Relaxed structures: In6AlPSb6

One point defect at a time was put into In6AlPSb6: In vacancy (site 2 of 6); Al-on-Sb antisite (site 4 of 6); Sb vacancy (site 6 of 6). The perfect cell has 28 atoms. Its lattice was held, and the atoms relaxed.

In6AlPSb6 (P1), relaxed in r2SCAN:
28
Lattice="7.1581 3.2018 -0.0028 1.4355 -6.4035 -10.0131 -7.158 9.6053 0.0028" pbc="T T T"
Sb 6.563 -1.964 -9.319
Sb -0.595 1.237 -9.316
In 4.291 -0.463 -8.601
In -2.868 2.739 -8.598
Sb 2.112 -2.122 -7.871
Sb 2.112 4.281 -7.871
In 0.046 -0.348 -7.052
In 0.046 6.055 -7.052
Sb 5.035 1.144 -6.405
Sb -2.123 4.346 -6.402
In 2.722 2.595 -5.662
In -4.436 5.797 -5.66
P 0.719 1.097 -5.007
P 0.719 7.501 -5.007
In -1.286 2.594 -4.35
In -1.286 8.997 -4.35
Sb 3.56 4.346 -3.61
Sb -3.598 7.548 -3.607
In 1.386 -0.35 -2.962
In 1.386 6.054 -2.962
Sb -0.676 4.28 -2.142
Sb -0.676 10.684 -2.142
In 4.301 2.738 -1.414
In -2.857 5.94 -1.412
Sb 2.032 1.235 -0.699
Sb 2.032 7.638 -0.699
Al 0.001 2.827 0
Al 0.001 9.231 0

In6AlPSb6 (P1), relaxed in r2SCAN+D3(BJ):
28
Lattice="7.123 3.1866 -0.0011 1.4261 -6.3732 -9.9555 -7.123 9.5599 0.0011" pbc="T T T"
Sb 6.529 -1.955 -9.266
Sb -0.594 1.232 -9.265
In 4.267 -0.463 -8.55
In -2.856 2.724 -8.549
Sb 2.099 -2.112 -7.823
Sb 2.099 4.261 -7.823
In 0.044 -0.345 -7.013
In 0.044 6.028 -7.013
Sb 5.009 1.14 -6.367
Sb -2.114 4.327 -6.366
In 2.706 2.582 -5.627
In -4.417 5.768 -5.626
P 0.715 1.091 -4.978
P 0.715 7.464 -4.978
In -1.28 2.581 -4.327
In -1.28 8.954 -4.327
Sb 3.542 4.327 -3.588
Sb -3.581 7.514 -3.587
In 1.379 -0.347 -2.944
In 1.379 6.026 -2.944
Sb -0.672 4.26 -2.132
Sb -0.672 10.633 -2.132
In 4.28 2.723 -1.406
In -2.843 5.91 -1.405
Sb 2.021 1.229 -0.692
Sb 2.021 7.602 -0.692
Al 0.001 2.816 0
Al 0.001 9.19 0

A neutral In vacancy (site 2 of 6) in In6AlPSb6 (P1), 28-atom cell, relaxed in r2SCAN:
27
Lattice="7.1581 3.2018 -0.0028 1.4355 -6.4035 -10.0131 -7.158 9.6053 0.0028" pbc="T T T"
Sb 6.551 -1.995 -9.295
Sb -0.612 1.178 -9.282
In -2.852 2.771 -8.594
In 4.3 -0.418 -8.515
Sb 2.093 -2.123 -7.871
Sb 2.133 4.266 -7.895
In -0.073 -0.491 -6.947
In 0.156 6.142 -6.926
Sb -2.085 4.413 -6.407
Sb 5.007 0.852 -6.04
In 2.719 2.509 -5.679
In -4.42 5.845 -5.577
P 0.658 1.073 -4.993
P 0.659 7.676 -4.936
In -1.322 2.607 -4.357
Sb -3.371 7.872 -3.792
Sb 3.535 4.316 -3.614
In 1.358 -0.469 -3
In 1.397 6.127 -3.033
Sb -0.778 10.483 -2.366
Sb -0.673 4.329 -2.164
In -2.843 6.089 -1.561
In 4.372 2.672 -1.437
Sb 2.007 1.21 -0.744
Sb 2.091 7.686 -0.713
Al -0.038 9.216 -0.059
Al -0.018 2.825 -0.019

A neutral In vacancy (site 2 of 6) in In6AlPSb6 (P1), 28-atom cell, relaxed in PBEsol:
27
Lattice="7.1209 3.1885 0.0036 1.4188 -6.3763 -9.9582 -7.1205 9.5649 -0.0041" pbc="T T T"
Sb 6.507 -2.003 -9.252
Sb -0.626 1.164 -9.232
In -2.854 2.763 -8.545
In 4.289 -0.397 -8.443
Sb 2.087 -2.101 -7.81
Sb 2.097 4.25 -7.847
In -0.09 -0.489 -6.905
In 0.146 6.142 -6.871
Sb -2.084 4.407 -6.366
Sb 5.022 0.81 -5.937
In 2.723 2.476 -5.664
In -4.4 5.845 -5.516
P 0.661 1.061 -4.964
P 0.61 7.701 -4.882
In -1.311 2.592 -4.336
Sb -3.285 7.892 -3.773
Sb 3.506 4.3 -3.603
In 1.345 -0.51 -2.997
In 1.38 6.118 -3.017
Sb -0.813 10.369 -2.454
Sb -0.674 4.318 -2.151
In -2.847 6.07 -1.57
In 4.354 2.634 -1.454
Sb 1.991 1.185 -0.754
Sb 2.075 7.656 -0.693
Al -0.063 9.192 -0.084
Al -0.011 2.815 -0.012

A neutral In vacancy (site 2 of 6) in In6AlPSb6 (P1), 28-atom cell, relaxed in r2SCAN+D3(BJ):
27
Lattice="7.123 3.1866 -0.0011 1.4261 -6.3732 -9.9555 -7.123 9.5599 0.0011" pbc="T T T"
Sb 6.519 -1.991 -9.245
Sb -0.61 1.169 -9.223
In 4.281 -0.413 -8.462
In -2.841 2.759 -8.542
Sb 2.082 -2.112 -7.825
Sb 2.115 4.248 -7.847
In -0.079 -0.498 -6.901
In 0.152 6.123 -6.877
Sb -2.08 4.4 -6.368
Sb 4.992 0.819 -5.972
In 2.712 2.486 -5.654
In -4.404 5.824 -5.536
P 0.654 1.065 -4.964
P 0.629 7.665 -4.894
In -1.317 2.594 -4.335
Sb -3.336 7.853 -3.78
Sb 3.512 4.297 -3.598
In 1.348 -0.477 -2.983
In 1.388 6.106 -3.016
Sb -0.781 10.411 -2.386
Sb -0.667 4.31 -2.153
In -2.823 6.068 -1.557
In 4.355 2.652 -1.439
Sb 1.999 1.201 -0.744
Sb 2.085 7.658 -0.706
Al -0.043 9.177 -0.064
Al -0.016 2.81 -0.02

A neutral Al-on-Sb antisite (site 4 of 6) in In6AlPSb6 (P1), 28-atom cell, relaxed in r2SCAN:
28
Lattice="7.1581 3.2018 -0.0028 1.4355 -6.4035 -10.0131 -7.158 9.6053 0.0028" pbc="T T T"
Al 1.435 -3.642 -10.009
Sb 6.531 -2.03 -9.349
Sb -0.61 1.275 -9.32
In -2.895 2.86 -8.694
In 4.291 -0.487 -8.6
Sb 2.084 -2.137 -7.887
Sb 2.158 4.307 -7.891
In 0.013 -0.341 -7.062
In 0.053 6.038 -7.054
Sb 5.026 1.13 -6.398
Sb -2.124 4.332 -6.398
In 2.712 2.611 -5.671
In -4.427 5.803 -5.658
P 0.71 1.098 -5.027
P 0.738 7.492 -5.008
In -1.292 2.574 -4.332
In -1.255 8.994 -4.328
Sb 3.57 4.303 -3.576
Sb -3.607 7.579 -3.6
In 1.403 6.032 -2.964
In 1.451 -0.19 -2.889
Sb -0.618 10.725 -2.151
Sb -0.674 4.27 -2.121
In 4.229 2.575 -1.388
In -2.86 5.962 -1.412
Al 1.993 1.253 -0.688
Sb 2.047 7.627 -0.697
Al 0.015 9.242 -0.01

A neutral Al-on-Sb antisite (site 4 of 6) in In6AlPSb6 (P1), 28-atom cell, relaxed in PBEsol:
28
Lattice="7.1209 3.1885 0.0036 1.4188 -6.3763 -9.9582 -7.1205 9.5649 -0.0041" pbc="T T T"
Al 1.416 -3.615 -9.953
Sb 6.489 -2.029 -9.301
Sb -0.615 1.27 -9.272
In -2.883 2.848 -8.654
In 4.264 -0.49 -8.548
Sb 2.066 -2.125 -7.832
Sb 2.148 4.294 -7.841
In 0.005 -0.337 -7.024
In 0.048 6.014 -7.018
Sb 4.994 1.125 -6.358
Sb -2.116 4.312 -6.368
In 2.69 2.599 -5.635
In -4.406 5.778 -5.627
P 0.7 1.094 -4.999
P 0.732 7.459 -4.983
In -1.293 2.56 -4.311
In -1.25 8.952 -4.309
Sb -3.596 7.552 -3.582
Sb 3.547 4.28 -3.547
In 1.392 6.007 -2.95
In 1.442 -0.181 -2.875
Sb -0.609 10.686 -2.154
Sb -0.678 4.257 -2.117
In 4.204 2.551 -1.376
In -2.85 5.938 -1.407
Al 1.973 1.246 -0.678
Sb 2.037 7.588 -0.69
Al 0.017 9.211 -0.013

A neutral Al-on-Sb antisite (site 4 of 6) in In6AlPSb6 (P1), 28-atom cell, relaxed in r2SCAN+D3(BJ):
28
Lattice="7.123 3.1866 -0.0011 1.4261 -6.3732 -9.9555 -7.123 9.5599 0.0011" pbc="T T T"
Al 1.425 -3.624 -9.951
Sb 6.497 -2.023 -9.298
Sb -0.609 1.271 -9.268
In -2.882 2.849 -8.647
In 4.268 -0.489 -8.55
Sb 2.07 -2.127 -7.839
Sb 2.149 4.288 -7.844
In 0.01 -0.339 -7.024
In 0.051 6.009 -7.015
Sb 5 1.125 -6.361
Sb -2.114 4.312 -6.361
In 2.697 2.598 -5.636
In -4.407 5.776 -5.625
P 0.705 1.091 -4.999
P 0.733 7.455 -4.98
In -1.287 2.56 -4.307
In -1.249 8.951 -4.304
Sb 3.551 4.281 -3.552
Sb -3.592 7.546 -3.58
In 1.445 -0.186 -2.87
In 1.396 6.003 -2.946
Sb -0.672 4.251 -2.11
Sb -0.611 10.677 -2.143
In 4.207 2.556 -1.378
In -2.846 5.934 -1.405
Al 1.979 1.249 -0.682
Sb 2.036 7.59 -0.69
Al 0.016 9.202 -0.011

A neutral Sb vacancy (site 6 of 6) in In6AlPSb6 (P1), 28-atom cell, relaxed in r2SCAN:
27
Lattice="7.1581 3.2018 -0.0028 1.4355 -6.4035 -10.0131 -7.158 9.6053 0.0028" pbc="T T T"
Al 1.509 -3.564 -9.95
Sb 6.533 -1.89 -9.304
Sb -0.608 1.201 -9.303
In -2.812 2.867 -8.64
In 4.268 -0.292 -8.536
Sb 2.146 4.308 -7.992
Sb 2.144 -2.078 -7.808
In -0.047 5.932 -7.106
In 0.041 -0.319 -6.96
Sb 4.863 1.377 -6.247
Sb -2.123 4.098 -6.181
In -4.393 5.725 -5.676
In 2.512 3.06 -5.358
P 0.696 7.452 -5.11
P 0.693 1.159 -4.906
In -1.261 9.033 -4.377
In -1.54 2.13 -3.941
Sb -3.545 7.519 -3.623
In 1.442 5.603 -3.377
In 1.505 -0.318 -2.936
Sb -0.605 10.729 -2.15
Sb -0.743 4.188 -2.098
In 4.491 3.131 -1.767
In -2.904 5.904 -1.399
Sb 2.003 7.403 -0.948
Sb 2.234 1.454 -0.805
Al 0.041 9.103 -0.077

A neutral Sb vacancy (site 6 of 6) in In6AlPSb6 (P1), 28-atom cell, relaxed in PBEsol:
27
Lattice="7.1209 3.1885 0.0036 1.4188 -6.3763 -9.9582 -7.1205 9.5649 -0.0041" pbc="T T T"
Al 1.491 -3.547 -9.895
Sb 6.483 -1.887 -9.253
Sb -0.615 1.187 -9.254
In -2.798 2.865 -8.594
In 4.239 -0.277 -8.476
Sb 2.143 4.285 -7.946
Sb 2.128 -2.064 -7.755
In -0.047 5.901 -7.072
In 0.034 -0.313 -6.911
Sb 4.818 1.391 -6.193
Sb -2.103 4.072 -6.133
In -4.371 5.693 -5.65
In 2.489 3.077 -5.295
P 0.691 7.416 -5.082
P 0.685 1.167 -4.877
In -1.254 8.996 -4.357
In -1.556 2.098 -3.913
Sb -3.532 7.488 -3.61
In 1.449 5.552 -3.382
In 1.49 -0.311 -2.921
Sb -0.745 4.168 -2.099
Sb -0.615 10.695 -2.141
In 4.452 3.143 -1.783
In -2.896 5.873 -1.397
Sb 1.99 7.343 -0.96
Sb 2.233 1.454 -0.804
Al 0.049 9.058 -0.084

A neutral Sb vacancy (site 6 of 6) in In6AlPSb6 (P1), 28-atom cell, relaxed in r2SCAN+D3(BJ):
27
Lattice="7.123 3.1866 -0.0011 1.4261 -6.3732 -9.9555 -7.123 9.5599 0.0011" pbc="T T T"
Al 1.5 -3.545 -9.891
Sb -0.608 1.191 -9.251
Sb 6.495 -1.88 -9.249
In -2.8 2.857 -8.594
In 4.245 -0.281 -8.478
Sb 2.14 4.279 -7.949
Sb 2.132 -2.066 -7.757
In -0.05 5.895 -7.071
In 0.039 -0.313 -6.914
Sb 4.827 1.386 -6.197
Sb -2.111 4.068 -6.135
In -4.371 5.693 -5.643
In 2.492 3.072 -5.303
P 0.692 7.41 -5.081
P 0.688 1.163 -4.875
In -1.251 8.993 -4.353
In -1.549 2.104 -3.91
Sb -3.527 7.484 -3.605
In 1.448 5.554 -3.374
In 1.499 -0.313 -2.918
Sb -0.739 4.166 -2.092
Sb -0.606 10.685 -2.135
In 4.464 3.135 -1.775
In -2.892 5.87 -1.393
Sb 1.993 7.349 -0.958
Sb 2.231 1.458 -0.803
Al 0.045 9.05 -0.084
